Relaxed structures: NbSn2S6

One point defect at a time was put into NbSn2S6: Sn-on-Nb antisite; Sn interstitial; Li interstitial. The perfect cell has 36 atoms. Its lattice was held, and the atoms relaxed.

A neutral Sn-on-Nb antisite in NbSn2S6 (R-3), 36-atom cell, relaxed in r2SCAN+D3(BJ):
{"group": "R-3", "cell": {"a": 12.682, "c": 17.445}, "sites": [["Nb", "9e", 0, 0.5, 0], ["S", "18f", 0, 0.1669, 0.0836], ["S", "18f", 0.0001, 0.6606, 0.0823], ["S", "18f", 0.0057, 0.1731, 0.4149], ["S", "18f", 0.0057, 0.8329, 0.2521], ["Sn", "3a", 0, 0, 0], ["Sn", "6c", 0, 0, 0.3337], ["Sn", "18f", 0.0004, 0.5003, 0.3333]]}

A neutral Sn-on-Nb antisite in NbSn2S6 (R-3), 36-atom cell, relaxed in rVV10:
{"group": "R-3", "cell": {"a": 12.942, "c": 17.226}, "sites": [["Nb", "9e", 0, 0.5, 0], ["S", "18f", 0.0001, 0.8332, 0.9135], ["S", "18f", 0.0002, 0.6582, 0.0846], ["S", "18f", 0.0078, 0.8328, 0.2493], ["S", "18f", 0.0079, 0.1749, 0.4173], ["Sn", "3a", 0, 0, 0], ["Sn", "6c", 0, 0, 0.3333], ["Sn", "18f", 0.0008, 0.5007, 0.3333]]}

A neutral Sn interstitial in NbSn2S6 (R-3), 36-atom cell, relaxed in r2SCAN+D3(BJ):
{"group": "R-3", "cell": {"a": 12.682, "c": 17.445}, "sites": [["Nb", "3b", 0, 0, 0.5], ["Nb", "9d", 0, 0.5, 0.5], ["S", "18f", 0.0003, 0.66, 0.5801], ["S", "18f", 0.004, 0.167, 0.9054], ["S", "18f", 0.0076, 0.1621, 0.5829], ["S", "18f", 0.0107, 0.8254, 0.7429], ["Sn", "3a", 0, 0, 0], ["Sn", "6c", 0, 0, 0.1964], ["Sn", "18f", 0.0052, 0.509, 0.16]]}

A neutral Sn interstitial in NbSn2S6 (R-3), 36-atom cell, relaxed in rVV10:
{"group": "R-3", "cell": {"a": 12.942, "c": 17.226}, "sites": [["Nb", "3b", 0, 0, 0.5], ["Nb", "9d", 0, 0.5, 0.5], ["S", "18f", 0.0011, 0.6576, 0.5826], ["S", "18f", 0.0058, 0.1691, 0.9069], ["S", "18f", 0.0075, 0.1597, 0.5854], ["S", "18f", 0.0132, 0.8241, 0.7392], ["Sn", "3a", 0, 0, 0], ["Sn", "6c", 0, 0, 0.2023], ["Sn", "18f", 0.0054, 0.5096, 0.1591]]}

A neutral Li interstitial in NbSn2S6 (R-3), 36-atom cell, relaxed in r2SCAN+D3(BJ):
{"group": "R-3", "cell": {"a": 12.682, "c": 17.445}, "sites": [["Li", "3a", 0, 0, 0], ["Nb", "3b", 0, 0, 0.5], ["Nb", "9d", 0, 0.5, 0.5], ["S", "18f", 0.0006, 0.3409, 0.4189], ["S", "18f", 0.002, 0.1609, 0.5819], ["S", "18f", 0.0063, 0.1678, 0.911], ["S", "18f", 0.0074, 0.8282, 0.7472], ["Sn", "6c", 0, 0, 0.1827], ["Sn", "18f", 0.0011, 0.5027, 0.1656]]}

A neutral Li interstitial in NbSn2S6 (R-3), 36-atom cell, relaxed in rVV10:
{"group": "R-3", "cell": {"a": 12.942, "c": 17.226}, "sites": [["Li", "3a", 0, 0, 0], ["Nb", "3b", 0, 0, 0.5], ["Nb", "9d", 0, 0.5, 0.5], ["S", "18f", 0, 0.343, 0.4164], ["S", "18f", 0.0015, 0.1585, 0.5844], ["S", "18f", 0.0089, 0.1693, 0.9126], ["S", "18f", 0.0095, 0.8271, 0.7437], ["Sn", "6c", 0, 0, 0.1872], ["Sn", "18f", 0.0009, 0.5023, 0.1658]]}
